Relaxed structures: MgY2Sn9

In MgY2Sn9, one Y atom in 4 was replaced by Ti, Lu or Hf. All runs used one cell of 24 atoms, in which the atoms and the lattice relaxed.

MgY2Sn9 (P4/mmm), relaxed in r2SCAN:
{"group": "P4/mmm", "cell": {"a": 4.668, "c": 14.182}, "sites": [["Mg", "1a", 0, 0, 0], ["Sn", "1c", 0.5, 0.5, 0], ["Sn", "2e", 0, 0.5, 0.5], ["Sn", "2h", 0.5, 0.5, 0.33], ["Sn", "4i", 0, 0.5, 0.1631], ["Y", "2g", 0, 0, 0.3416]]}

MgY2Sn9 (P4/mmm), relaxed in PBEsol:
{"group": "P4/mmm", "cell": {"a": 4.624, "c": 14.05}, "sites": [["Mg", "1a", 0, 0, 0], ["Sn", "1c", 0.5, 0.5, 0], ["Sn", "2e", 0, 0.5, 0.5], ["Sn", "2h", 0.5, 0.5, 0.3308], ["Sn", "4i", 0, 0.5, 0.1646], ["Y", "2g", 0, 0, 0.3419]]}

MgY2Sn9 (P4/mmm), relaxed in HSE06:
{"group": "P4/mmm", "cell": {"a": 4.664, "c": 14.166}, "sites": [["Mg", "1a", 0, 0, 0], ["Sn", "1c", 0.5, 0.5, 0], ["Sn", "2e", 0, 0.5, 0.5], ["Sn", "2h", 0.5, 0.5, 0.3301], ["Sn", "4i", 0, 0.5, 0.1638], ["Y", "2g", 0, 0, 0.3422]]}

MgY2Sn9 (P4/mmm), relaxed in HISS:
{"group": "P4/mmm", "cell": {"a": 4.653, "c": 14.132}, "sites": [["Mg", "1a", 0, 0, 0], ["Sn", "1c", 0.5, 0.5, 0], ["Sn", "2e", 0, 0.5, 0.5], ["Sn", "2h", 0.5, 0.5, 0.3301], ["Sn", "4i", 0, 0.5, 0.1637], ["Y", "2g", 0, 0, 0.3419]]}

Ti substituting for Y in MgY2Sn9 (P4/mmm), 1 in 4, relaxed in r2SCAN:
{"group": "I4mm", "cell": {"a": 6.573, "c": 28.194}, "sites": [["Mg", "2a", 0, 0, 0.5062], ["Mg", "2a", 0, 0, 0.9976], ["Sn", "4b", 0, 0.5, 0.1637], ["Sn", "4b", 0, 0.5, 0.3331], ["Sn", "4b", 0, 0.5, 0.4988], ["Sn", "8c", 0.2392, 0.2392, 0.0834], ["Sn", "8c", 0.2479, 0.2479, 0.2475], ["Sn", "8c", 0.2493, 0.2493, 0.418], ["Ti", "2a", 0, 0, 0.1864], ["Y", "2a", 0, 0, 0.3301], ["Y", "2a", 0, 0, 0.6671], ["Y", "2a", 0, 0, 0.8258]]}

Ti substituting for Y in MgY2Sn9 (P4/mmm), 1 in 4, relaxed in PBEsol:
{"group": "I4mm", "cell": {"a": 6.506, "c": 27.947}, "sites": [["Mg", "2a", 0, 0, 0.5033], ["Mg", "2a", 0, 0, 0.9986], ["Sn", "4b", 0, 0.5, 0.1647], ["Sn", "4b", 0, 0.5, 0.3331], ["Sn", "4b", 0, 0.5, 0.4998], ["Sn", "8c", 0.2418, 0.2418, 0.0842], ["Sn", "8c", 0.2468, 0.2468, 0.2475], ["Sn", "8c", 0.2499, 0.2499, 0.9174], ["Ti", "2a", 0, 0, 0.1825], ["Y", "2a", 0, 0, 0.3296], ["Y", "2a", 0, 0, 0.6685], ["Y", "2a", 0, 0, 0.8258]]}

Ti substituting for Y in MgY2Sn9 (P4/mmm), 1 in 4, relaxed in HSE06:
{"group": "I4mm", "cell": {"a": 6.565, "c": 28.175}, "sites": [["Mg", "2a", 0, 0, 0.5043], ["Mg", "2a", 0, 0, 0.9982], ["Sn", "4b", 0, 0.5, 0.164], ["Sn", "4b", 0, 0.5, 0.3333], ["Sn", "4b", 0, 0.5, 0.4993], ["Sn", "8c", 0.2404, 0.2404, 0.0837], ["Sn", "8c", 0.2466, 0.2466, 0.2474], ["Sn", "8c", 0.2496, 0.2496, 0.9177], ["Ti", "2a", 0, 0, 0.1861], ["Y", "2a", 0, 0, 0.3305], ["Y", "2a", 0, 0, 0.6678], ["Y", "2a", 0, 0, 0.8245]]}

Ti substituting for Y in MgY2Sn9 (P4/mmm), 1 in 4, relaxed in HISS:
{"group": "I4mm", "cell": {"a": 6.564, "c": 28.006}, "sites": [["Mg", "2a", 0, 0, 0.5058], ["Mg", "2a", 0, 0, 0.9979], ["Sn", "4b", 0, 0.5, 0.1638], ["Sn", "4b", 0, 0.5, 0.3331], ["Sn", "4b", 0, 0.5, 0.499], ["Sn", "8c", 0.2384, 0.2384, 0.0837], ["Sn", "8c", 0.2465, 0.2465, 0.2473], ["Sn", "8c", 0.2494, 0.2494, 0.9178], ["Ti", "2a", 0, 0, 0.1879], ["Y", "2a", 0, 0, 0.3311], ["Y", "2a", 0, 0, 0.6669], ["Y", "2a", 0, 0, 0.8239]]}

Lu substituting for Y in MgY2Sn9 (P4/mmm), 1 in 4, relaxed in r2SCAN:
{"group": "I4mm", "cell": {"a": 6.595, "c": 28.304}, "sites": [["Lu", "2a", 0, 0, 0.1707], ["Mg", "2a", 0, 0, 0.5006], ["Mg", "2a", 0, 0, 0.9994], ["Sn", "4b", 0, 0.5, 0.0005], ["Sn", "4b", 0, 0.5, 0.1651], ["Sn", "4b", 0, 0.5, 0.3349], ["Sn", "8c", 0.247, 0.247, 0.2492], ["Sn", "8c", 0.2472, 0.2472, 0.0823], ["Sn", "8c", 0.2492, 0.2492, 0.9184], ["Y", "2a", 0, 0, 0.3302], ["Y", "2a", 0, 0, 0.6707], ["Y", "2a", 0, 0, 0.8277]]}

Lu substituting for Y in MgY2Sn9 (P4/mmm), 1 in 4, relaxed in PBEsol:
{"group": "I4mm", "cell": {"a": 6.533, "c": 28.056}, "sites": [["Lu", "2a", 0, 0, 0.1708], ["Mg", "2a", 0, 0, 0.5003], ["Mg", "2a", 0, 0, 0.9998], ["Sn", "4b", 0, 0.5, 0.0003], ["Sn", "4b", 0, 0.5, 0.1654], ["Sn", "4b", 0, 0.5, 0.3345], ["Sn", "8c", 0.2476, 0.2476, 0.2494], ["Sn", "8c", 0.248, 0.248, 0.0829], ["Sn", "8c", 0.2493, 0.2493, 0.9177], ["Y", "2a", 0, 0, 0.33], ["Y", "2a", 0, 0, 0.6709], ["Y", "2a", 0, 0, 0.828]]}

Lu substituting for Y in MgY2Sn9 (P4/mmm), 1 in 4, relaxed in HSE06:
{"group": "I4mm", "cell": {"a": 6.592, "c": 28.295}, "sites": [["Lu", "2a", 0, 0, 0.1707], ["Mg", "2a", 0, 0, 0.5001], ["Mg", "2a", 0, 0, 0.9998], ["Sn", "4b", 0, 0.5, 0.0004], ["Sn", "4b", 0, 0.5, 0.1651], ["Sn", "4b", 0, 0.5, 0.3349], ["Sn", "8c", 0.2474, 0.2474, 0.2495], ["Sn", "8c", 0.2483, 0.2483, 0.0824], ["Sn", "8c", 0.2492, 0.2492, 0.9181], ["Y", "2a", 0, 0, 0.3299], ["Y", "2a", 0, 0, 0.6712], ["Y", "2a", 0, 0, 0.8278]]}

Lu substituting for Y in MgY2Sn9 (P4/mmm), 1 in 4, relaxed in HISS:
{"group": "I4mm", "cell": {"a": 6.576, "c": 28.213}, "sites": [["Lu", "2a", 0, 0, 0.1706], ["Mg", "2a", 0, 0, 0.5002], ["Mg", "2a", 0, 0, 0.9997], ["Sn", "4b", 0, 0.5, 0.0004], ["Sn", "4b", 0, 0.5, 0.1651], ["Sn", "4b", 0, 0.5, 0.3349], ["Sn", "8c", 0.2471, 0.2471, 0.2494], ["Sn", "8c", 0.248, 0.248, 0.0824], ["Sn", "8c", 0.249, 0.249, 0.9182], ["Y", "2a", 0, 0, 0.3301], ["Y", "2a", 0, 0, 0.671], ["Y", "2a", 0, 0, 0.8278]]}

Hf substituting for Y in MgY2Sn9 (P4/mmm), 1 in 4, relaxed in r2SCAN:
{"group": "I4mm", "cell": {"a": 6.562, "c": 28.343}, "sites": [["Hf", "2a", 0, 0, 0.1773], ["Mg", "2a", 0, 0, 0.5031], ["Mg", "2a", 0, 0, 0.9979], ["Sn", "4b", 0, 0.5, 0.0004], ["Sn", "4b", 0, 0.5, 0.1645], ["Sn", "4b", 0, 0.5, 0.3342], ["Sn", "8c", 0.2415, 0.2415, 0.0836], ["Sn", "8c", 0.2473, 0.2473, 0.248], ["Sn", "8c", 0.2499, 0.2499, 0.9182], ["Y", "2a", 0, 0, 0.3298], ["Y", "2a", 0, 0, 0.6684], ["Y", "2a", 0, 0, 0.8261]]}

Hf substituting for Y in MgY2Sn9 (P4/mmm), 1 in 4, relaxed in PBEsol:
{"group": "I4mm", "cell": {"a": 6.499, "c": 28.104}, "sites": [["Hf", "2a", 0, 0, 0.1756], ["Mg", "2a", 0, 0, 0.5017], ["Mg", "2a", 0, 0, 0.9988], ["Sn", "4b", 0, 0.5, 0.0006], ["Sn", "4b", 0, 0.5, 0.1651], ["Sn", "4b", 0, 0.5, 0.3339], ["Sn", "8c", 0.2438, 0.2438, 0.0841], ["Sn", "8c", 0.247, 0.247, 0.2483], ["Sn", "8c", 0.2496, 0.2496, 0.9175], ["Y", "2a", 0, 0, 0.3295], ["Y", "2a", 0, 0, 0.6694], ["Y", "2a", 0, 0, 0.8263]]}

Hf substituting for Y in MgY2Sn9 (P4/mmm), 1 in 4, relaxed in HSE06:
{"group": "I4mm", "cell": {"a": 6.555, "c": 28.333}, "sites": [["Hf", "2a", 0, 0, 0.1769], ["Mg", "2a", 0, 0, 0.5022], ["Mg", "2a", 0, 0, 0.9984], ["Sn", "4b", 0, 0.5, 0.0005], ["Sn", "4b", 0, 0.5, 0.1647], ["Sn", "4b", 0, 0.5, 0.3342], ["Sn", "8c", 0.2427, 0.2427, 0.0838], ["Sn", "8c", 0.2472, 0.2472, 0.2482], ["Sn", "8c", 0.2495, 0.2495, 0.9179], ["Y", "2a", 0, 0, 0.3296], ["Y", "2a", 0, 0, 0.6691], ["Y", "2a", 0, 0, 0.8258]]}

Hf substituting for Y in MgY2Sn9 (P4/mmm), 1 in 4, relaxed in HISS:
{"group": "I4mm", "cell": {"a": 6.539, "c": 28.257}, "sites": [["Hf", "2a", 0, 0, 0.1772], ["Mg", "2a", 0, 0, 0.503], ["Mg", "2a", 0, 0, 0.9981], ["Sn", "4b", 0, 0.5, 0.0003], ["Sn", "4b", 0, 0.5, 0.1647], ["Sn", "4b", 0, 0.5, 0.3342], ["Sn", "8c", 0.2416, 0.2416, 0.0838], ["Sn", "8c", 0.2474, 0.2474, 0.2481], ["Sn", "8c", 0.2499, 0.2499, 0.9179], ["Y", "2a", 0, 0, 0.3297], ["Y", "2a", 0, 0, 0.6687], ["Y", "2a", 0, 0, 0.8259]]}
